Relaxed structures: BPO4

Biaxial strain was applied to BPO4 in the (100) plane. Positive strain is tensile. The atoms and the rest of the lattice relaxed, so that the only stress is the imposed one.

BPO4 (I-4), +1% biaxial strain in the (100) plane, relaxed in r2SCAN (VASP) (doubtful):
{"group": "C2", "cell": {"a": 6.188, "b": 6.728, "c": 4.352, "beta": 134.7}, "sites": [["B", "2b", 0, 0.2504, 0.5], ["O", "4c", 0.1327, 0.1268, 0.3905], ["O", "4c", 0.2424, 0.3733, 0.8755], ["P", "2a", 0, 0.9994, 0]]}

BPO4 (I-4), +1% biaxial strain in the (100) plane, relaxed in PBEsol (Quantum ESPRESSO):
{"group": "C2", "cell": {"a": 6.22, "b": 6.741, "c": 4.376, "beta": 134.71}, "sites": [["B", "2b", 0, 0.2504, 0.5], ["O", "4c", 0.1338, 0.127, 0.3928], ["O", "4c", 0.2412, 0.3731, 0.8752], ["P", "2a", 0, 0.9994, 0]]}

BPO4 (I-4), +1% biaxial strain in the (100) plane, relaxed in PBEsol+D3 (SIESTA):
{"group": "C2", "cell": {"a": 5.979, "b": 6.766, "c": 4.202, "beta": 134.66}, "sites": [["B", "2b", 0, 0.2505, 0.5], ["O", "4c", 0.1585, 0.1271, 0.4192], ["O", "4c", 0.2395, 0.373, 0.8988], ["P", "2a", 0, 0.9993, 0]]}

BPO4 (I-4), +2% biaxial strain in the (100) plane, relaxed in r2SCAN (VASP) (doubtful):
{"group": "C2", "cell": {"a": 6.217, "b": 6.795, "c": 4.351, "beta": 134.41}, "sites": [["B", "2b", 0, 0.7492, 0.5], ["O", "4c", 0.128, 0.8732, 0.8704], ["O", "4c", 0.2429, 0.6266, 0.6144], ["P", "2a", 0, 0.0012, 0]]}

BPO4 (I-4), +2% biaxial strain in the (100) plane, relaxed in PBEsol (Quantum ESPRESSO):
{"group": "C2", "cell": {"a": 6.251, "b": 6.808, "c": 4.376, "beta": 134.42}, "sites": [["B", "2b", 0, 0.7492, 0.5], ["O", "4c", 0.129, 0.8729, 0.8702], ["O", "4c", 0.2416, 0.6269, 0.6122], ["P", "2a", 0, 0.0012, 0]]}

BPO4 (I-4), +2% biaxial strain in the (100) plane, relaxed in PBEsol+D3 (SIESTA):
{"group": "C2", "cell": {"a": 6.004, "b": 6.833, "c": 4.196, "beta": 134.32}, "sites": [["B", "2b", 0, 0.7491, 0.5], ["O", "4c", 0.1546, 0.8728, 0.8942], ["O", "4c", 0.2399, 0.6269, 0.584], ["P", "2a", 0, 0.0014, 0]]}

BPO4 (I-4), +3% biaxial strain in the (100) plane, relaxed in r2SCAN (VASP) (doubtful):
{"group": "C2", "cell": {"a": 6.248, "b": 6.861, "c": 4.352, "beta": 134.13}, "sites": [["B", "2b", 0, 0.7489, 0.5], ["O", "4c", 0.1233, 0.8732, 0.8658], ["O", "4c", 0.2433, 0.6265, 0.6196], ["P", "2a", 0, 0.0017, 0]]}

BPO4 (I-4), +3% biaxial strain in the (100) plane, relaxed in PBEsol+D3 (SIESTA):
{"group": "C2", "cell": {"a": 6.03, "b": 6.9, "c": 4.19, "beta": 134.0}, "sites": [["B", "2b", 0, 0.7487, 0.5], ["O", "4c", 0.1507, 0.8728, 0.8905], ["O", "4c", 0.2403, 0.6269, 0.588], ["P", "2a", 0, 0.002, 0]]}

BPO4 (I-4), +3% biaxial strain in the (100) plane, other dimensions held, relaxed in r2SCAN (VASP) (doubtful):
{"group": "C2", "cell": {"a": 6.251, "b": 6.861, "c": 4.355, "beta": 134.15}, "sites": [["B", "2b", 0, 0.2511, 0.5], ["O", "4c", 0.1232, 0.1268, 0.3806], ["O", "4c", 0.2433, 0.3735, 0.8668], ["P", "2a", 0, 0.9983, 0]]}

BPO4 (I-4), +3% biaxial strain in the (100) plane, other dimensions held, relaxed in PBEsol+D3 (SIESTA):
{"group": "C2", "cell": {"a": 6.045, "b": 6.9, "c": 4.211, "beta": 134.15}, "sites": [["B", "2b", 0, 0.2511, 0.5], ["O", "4c", 0.1496, 0.1272, 0.4097], ["O", "4c", 0.2403, 0.3731, 0.8912], ["P", "2a", 0, 0.9983, 0]]}
